Relaxed structures: RuNiGe4

A uniaxial stress strained RuNiGe4 along [11-20]. Positive strain is tensile. Indices refer to the conventional cell of the ordered crystal (R-3m). On the cubic axes of the simpler crystal in which Ni and Ru aren't told apart, [11-20] is of the type <110>. The atoms and the rest of the lattice relaxed, so that the only stress is the imposed one.

RuNiGe4 (R-3m), -1% uniaxial strain along [11-20], relaxed in PBEsol (VASP):
{"group": "C2/m", "cell": {"a": 7.056, "b": 4.016, "c": 7.141, "beta": 109.39}, "sites": [["Ge", "4i", 0.1226, 0, 0.3632], ["Ge", "4i", 0.1267, 0.5, 0.8782], ["Ni", "2a", 0, 0, 0], ["Ru", "2d", 0, 0.5, 0.5]]}

RuNiGe4 (R-3m), +1% uniaxial strain along [11-20], relaxed in PBEsol (VASP):
{"group": "C2/m", "cell": {"a": 6.996, "b": 4.097, "c": 7.07, "beta": 109.07}, "sites": [["Ge", "4i", 0.1202, 0, 0.3658], ["Ge", "4i", 0.1261, 0.5, 0.88], ["Ni", "2a", 0, 0, 0], ["Ru", "2d", 0, 0.5, 0.5]]}

RuNiGe4 (R-3m), +2% uniaxial strain along [11-20], relaxed in PBEsol (VASP):
{"group": "C2/m", "cell": {"a": 6.959, "b": 4.138, "c": 7.043, "beta": 108.93}, "sites": [["Ge", "4i", 0.1185, 0, 0.3667], ["Ge", "4i", 0.1256, 0.5, 0.8807], ["Ni", "2a", 0, 0, 0], ["Ru", "2d", 0, 0.5, 0.5]]}

RuNiGe4 (R-3m), +2% uniaxial strain along [11-20], other dimensions held, relaxed in PBEsol (VASP):
{"group": "C2/m", "cell": {"a": 7.027, "b": 4.138, "c": 7.106, "beta": 109.25}, "sites": [["Ge", "4i", 0.1196, 0, 0.3669], ["Ge", "4i", 0.1257, 0.5, 0.88], ["Ni", "2a", 0, 0, 0], ["Ru", "2d", 0, 0.5, 0.5]]}
